Trigonal YInAl2O6 from first principles

YInAl2O6 was derived from YAlO3 (Pm-3m; itself made from LaAlO3 by substitution) by relaxing it anew from a structure of space group R-3c, then replacing 50% of the Y by La in an ordered pattern, then replacing La by In.

PBEsol: plane-wave DFT (VASP), gave the structure
HSE06@PBE: hybrid DFT (GPAW), at the PBEsol geometry
MACE-MPA-0: machine-learned potential, relaxed for itself
rSCAN: meta-GGA DFT (GPAW), at the PBEsol geometry

Computing times, on virtual CPUs of a shared server
Method | k-points | One run
PBEsol (VASP) | 6×6×6 | not given
rSCAN (GPAW) | 6×6×6 | 4.5 min on 4 CPUs
HSE06@PBE (GPAW) | 4×4×4 | 3.9 min on 4 CPUs
MACE-MPA-0 | n/a | under 1 s on 1 CPU
One run is the wall time to compute the 10-atom cell from scratch, at fixed geometry with those k-points, plus any analysis of its bands, orbitals and charges, which differs between methods.

A machine-learned potential finds that this structure, once disturbed, distorts and gains at least 12 meV per atom.

Trigonal, R32 (No. 155, hexagonal axes), with a = 5.222 Å, c = 12.722 Å
O 9e (0, 0.4187, 1/2), 9d (0, 0.5965, 0)
Al 6c (0, 0, 0.2477)
In 3a (0, 0, 0)
Y 3b (0, 0, 1/2)

Y has 3 O at 2.19 Å; Al has 6 O at 1.88 to 1.93 Å; In has 3 O at 2.11 Å.

Property | Method and value
Band gap (eV) | PBEsol gives 2.28, HSE06@PBE gives 3.95, rSCAN gives 2.96
Formation energy (eV/atom) | PBEsol gives −2.874, MACE-MPA-0 gives −2.881
Volume per atom (Å³) | PBEsol gives 10.01, MACE-MPA-0 gives 10.38
Harmonic-mean electron mass (m_e) | PBEsol gives 0.345
Harmonic-mean hole mass (m_e) | PBEsol gives 0.74
Mean electronic permittivity | PBEsol gives 4.48

In PBEsol the gap is direct; the valence edge is mainly O p; the conduction edge is mainly In s and O p.

At 0 K, PBEsol finds it unstable, with imaginary vibration at the zone centre (down to 99i cm⁻¹).